Relaxed structures: VMo2

Films of VMo2 with (001) faces were cut to different thicknesses. Each has the bulk's composition, and bare surfaces. The in-plane lattice was held at the bulk's, and all atoms relaxed.

The (001) surface of VMo2 (I4/mmm), 4.6 Å film, spin-polarized, relaxed in r2SCAN:
3
Lattice="3.0914 0 0 0 3.0914 0 0 0 16.0439" pbc="T T F"
Mo 0 0 6.647
V 1.546 1.546 8.022
Mo 0 0 9.397

The (001) surface of VMo2 (I4/mmm), 4.6 Å film, spin-polarized, relaxed in PBEsol:
3
Lattice="3.0706 0 0 0 3.0706 0 0 0 16.0439" pbc="T T F"
Mo 0 0 6.659
V 1.535 1.535 8.022
Mo 0 0 9.385

The (001) surface of VMo2 (I4/mmm), 9.2 Å film, relaxed in r2SCAN:
6
Lattice="3.0914 0 0 0 3.0914 0 0 0 20.6477" pbc="T T F"
Mo 0 0 6.639
V 1.546 1.546 7.981
Mo 0 0 9.559
Mo 1.546 1.546 11.089
V 0 0 12.667
Mo 1.546 1.546 14.009

The (001) surface of VMo2 (I4/mmm), 9.2 Å film, relaxed in PBEsol:
6
Lattice="3.0706 0 0 0 3.0706 0 0 0 20.6477" pbc="T T F"
Mo 0 0 6.65
V 1.535 1.535 7.999
Mo 0 0 9.549
Mo 1.535 1.535 11.099
V 0 0 12.648
Mo 1.535 1.535 13.998

The (001) surface of VMo2 (I4/mmm), 13.8 Å film, relaxed in r2SCAN:
9
Lattice="3.0914 0 0 0 3.0914 0 0 0 25.2516" pbc="T T F"
Mo 0 0 6.62
V 1.546 1.546 7.969
Mo 0 0 9.541
Mo 1.546 1.546 11.099
V 0 0 12.626
Mo 1.546 1.546 14.153
Mo 0 0 15.71
V 1.546 1.546 17.282
Mo 0 0 18.632

The (001) surface of VMo2 (I4/mmm), 13.8 Å film, relaxed in PBEsol:
9
Lattice="3.0706 0 0 0 3.0706 0 0 0 25.2516" pbc="T T F"
Mo 0 0 6.657
V 1.535 1.535 8.002
Mo 0 0 9.557
Mo 1.535 1.535 11.113
V 0 0 12.626
Mo 1.535 1.535 14.139
Mo 0 0 15.695
V 1.535 1.535 17.25
Mo 0 0 18.595

The (001) surface of VMo2 (I4/mmm), 18.4 Å film, relaxed in r2SCAN:
12
Lattice="3.0914 0 0 0 3.0914 0 0 0 29.8554" pbc="T T F"
Mo 0 0 6.603
V 1.546 1.546 7.954
Mo 0 0 9.523
Mo 1.546 1.546 11.089
V 0 0 12.602
Mo 1.546 1.546 14.15
Mo 0 0 15.706
V 1.546 1.546 17.253
Mo 0 0 18.767
Mo 1.546 1.546 20.332
V 0 0 21.901
Mo 1.546 1.546 23.253

The (001) surface of VMo2 (I4/mmm), 18.4 Å film, relaxed in PBEsol:
12
Lattice="3.0706 0 0 0 3.0706 0 0 0 29.8554" pbc="T T F"
Mo 0 0 6.657
V 1.535 1.535 8.003
Mo 0 0 9.553
Mo 1.535 1.535 11.12
V 0 0 12.617
Mo 1.535 1.535 14.152
Mo 0 0 15.703
V 1.535 1.535 17.238
Mo 0 0 18.735
Mo 1.535 1.535 20.302
V 0 0 21.852
Mo 1.535 1.535 23.198
